Relaxed structures: Ba2CuO2Se

In Ba2CuO2Se, one O atom in 8 was replaced by P or Cl. All runs used one cell of 24 atoms, in which the atoms and the lattice relaxed.

Ba2CuO2Se (P4/mmm), relaxed in PBE (VASP):
{"group": "P4/mmm", "cell": {"a": 4.076, "c": 7.608}, "sites": [["Ba", "2h", 0.5, 0.5, 0.2562], ["Cu", "1b", 0, 0, 0.5], ["O", "2e", 0, 0.5, 0.5], ["Se", "1a", 0, 0, 0]]}

P substituting for O in Ba2CuO2Se (P4/mmm), 1 in 8, relaxed in PBE (VASP):
{"group": "Immm", "cell": {"a": 8.186, "b": 8.355, "c": 15.395}, "sites": [["Ba", "8l", 0, 0.2286, 0.3683], ["Ba", "8l", 0, 0.2526, 0.1201], ["Cu", "4e", 0.2368, 0, 0], ["Cu", "4f", 0.2488, 0, 0.5], ["O", "2a", 0, 0, 0], ["O", "2c", 0, 0, 0.5], ["O", "2d", 0, 0.5, 0], ["O", "8n", 0.2442, 0.2403, 0.5], ["P", "2b", 0, 0.5, 0.5], ["Se", "8m", 0.2466, 0.5, 0.2518]]}

Cl substituting for O in Ba2CuO2Se (P4/mmm), 1 in 8, relaxed in PBE (VASP):
{"group": "Immm", "cell": {"a": 8.293, "b": 8.364, "c": 15.145}, "sites": [["Ba", "8l", 0, 0.2448, 0.3788], ["Ba", "8l", 0, 0.2718, 0.1296], ["Cl", "2a", 0, 0, 0], ["Cu", "4e", 0.2285, 0.5, 0.5], ["Cu", "4f", 0.2487, 0, 0.5], ["O", "2b", 0, 0.5, 0.5], ["O", "2c", 0, 0, 0.5], ["O", "2d", 0, 0.5, 0], ["O", "8n", 0.2496, 0.261, 0], ["Se", "8m", 0.2469, 0, 0.2439]]}
